Relaxed structures: Fe4Pt5Ni

Hydrostatic pressure was applied to Fe4Pt5Ni. The atoms and the lattice relaxed at each pressure.

Fe4Pt5Ni (P4/mmm), at 1.5 GPa, spin-polarized, relaxed in r2SCAN (VASP):
{"group": "P4/mmm", "cell": {"a": 2.721, "c": 18.458}, "sites": [["Fe", "2g", 0, 0, 0.1974], ["Fe", "2g", 0, 0, 0.3991], ["Ni", "1a", 0, 0, 0], ["Pt", "1d", 0.5, 0.5, 0.5], ["Pt", "2h", 0.5, 0.5, 0.0975], ["Pt", "2h", 0.5, 0.5, 0.2983]]}

Fe4Pt5Ni (P4/mmm), at 1.5 GPa, spin-polarized, relaxed in PBEsol (VASP):
{"group": "P4/mmm", "cell": {"a": 2.677, "c": 18.417}, "sites": [["Fe", "2g", 0, 0, 0.1977], ["Fe", "2g", 0, 0, 0.3992], ["Ni", "1a", 0, 0, 0], ["Pt", "1d", 0.5, 0.5, 0.5], ["Pt", "2h", 0.5, 0.5, 0.0986], ["Pt", "2h", 0.5, 0.5, 0.2985]]}

Fe4Pt5Ni (P4/mmm), at 3 GPa, spin-polarized, relaxed in r2SCAN (VASP):
{"group": "P4/mmm", "cell": {"a": 2.715, "c": 18.419}, "sites": [["Fe", "2g", 0, 0, 0.1974], ["Fe", "2g", 0, 0, 0.3991], ["Ni", "1a", 0, 0, 0], ["Pt", "1d", 0.5, 0.5, 0.5], ["Pt", "2h", 0.5, 0.5, 0.0975], ["Pt", "2h", 0.5, 0.5, 0.2983]]}

Fe4Pt5Ni (P4/mmm), at 3 GPa, spin-polarized, relaxed in PBEsol (VASP):
{"group": "P4/mmm", "cell": {"a": 2.672, "c": 18.38}, "sites": [["Fe", "2g", 0, 0, 0.1977], ["Fe", "2g", 0, 0, 0.3992], ["Ni", "1a", 0, 0, 0], ["Pt", "1d", 0.5, 0.5, 0.5], ["Pt", "2h", 0.5, 0.5, 0.0986], ["Pt", "2h", 0.5, 0.5, 0.2985]]}

Fe4Pt5Ni (P4/mmm), at 6 GPa, spin-polarized, relaxed in r2SCAN (VASP):
{"group": "P4/mmm", "cell": {"a": 2.704, "c": 18.343}, "sites": [["Fe", "2g", 0, 0, 0.1974], ["Fe", "2g", 0, 0, 0.3991], ["Ni", "1a", 0, 0, 0], ["Pt", "1d", 0.5, 0.5, 0.5], ["Pt", "2h", 0.5, 0.5, 0.0975], ["Pt", "2h", 0.5, 0.5, 0.2983]]}

Fe4Pt5Ni (P4/mmm), at 6 GPa, spin-polarized, relaxed in PBEsol (VASP):
{"group": "P4/mmm", "cell": {"a": 2.661, "c": 18.306}, "sites": [["Fe", "2g", 0, 0, 0.1977], ["Fe", "2g", 0, 0, 0.3992], ["Ni", "1a", 0, 0, 0], ["Pt", "1d", 0.5, 0.5, 0.5], ["Pt", "2h", 0.5, 0.5, 0.0986], ["Pt", "2h", 0.5, 0.5, 0.2985]]}
